Relaxed structures: LiO8

In LiO8, every O atom was replaced by S or Se. Each began in the structure of LiO8, and the atoms and the lattice relaxed within its symmetry.

LiO8 (Cm), relaxed in r2SCAN (VASP):
{"group": "Cm", "cell": {"a": 7.893, "b": 5.928, "c": 4.929, "beta": 127.28}, "sites": [["Li", "2a", 0.496, 0.5, 0.979], ["O", "2a", 0.0554, 0, 0.6308], ["O", "2a", 0.3499, 0, 0.3235], ["O", "2a", 0.4266, 0.5, 0.3124], ["O", "2a", 0.46, 0, 0.6361], ["O", "4b", 0.1558, 0.2686, 0.3157], ["O", "4b", 0.2732, 0.2583, 0.6327]]}

LiO8 (Cm), relaxed in PBEsol (VASP):
{"group": "Cm", "cell": {"a": 7.86, "b": 5.95, "c": 4.97, "beta": 126.77}, "sites": [["Li", "2a", 0.4973, 0.5, 0.9784], ["O", "2a", 0.0587, 0, 0.6296], ["O", "2a", 0.3482, 0, 0.3242], ["O", "2a", 0.4303, 0.5, 0.3157], ["O", "2a", 0.4565, 0, 0.6328], ["O", "4b", 0.1558, 0.2686, 0.3182], ["O", "4b", 0.2716, 0.257, 0.6307]]}

LiS8 (Cm), unstable to distortion according to a learned potential, relaxed in PBEsol (VASP):
{"group": "Cm", "cell": {"a": 10.04, "b": 7.609, "c": 6.145, "beta": 127.47}, "sites": [["Li", "2a", 0.0032, 0, 0.9954], ["S", "2a", 0.0668, 0, 0.659], ["S", "2a", 0.3476, 0, 0.2906], ["S", "2a", 0.3958, 0.5, 0.271], ["S", "2a", 0.4684, 0, 0.6749], ["S", "4b", 0.1483, 0.2778, 0.2779], ["S", "4b", 0.2837, 0.2516, 0.666]]}

LiSe8 (Cm), unstable to distortion according to a learned potential, relaxed in PBEsol (VASP):
{"group": "Cm", "cell": {"a": 9.949, "b": 9.152, "c": 5.476, "beta": 103.3}, "sites": [["Li", "2a", 0.0995, 0, 0.1172], ["Se", "2a", 0.0736, 0, 0.5819], ["Se", "2a", 0.3671, 0, 0.3453], ["Se", "2a", 0.3843, 0.5, 0.7649], ["Se", "2a", 0.4451, 0, 0.9892], ["Se", "4b", 0.155, 0.2822, 0.1036], ["Se", "4b", 0.2331, 0.2342, 0.7538]]}
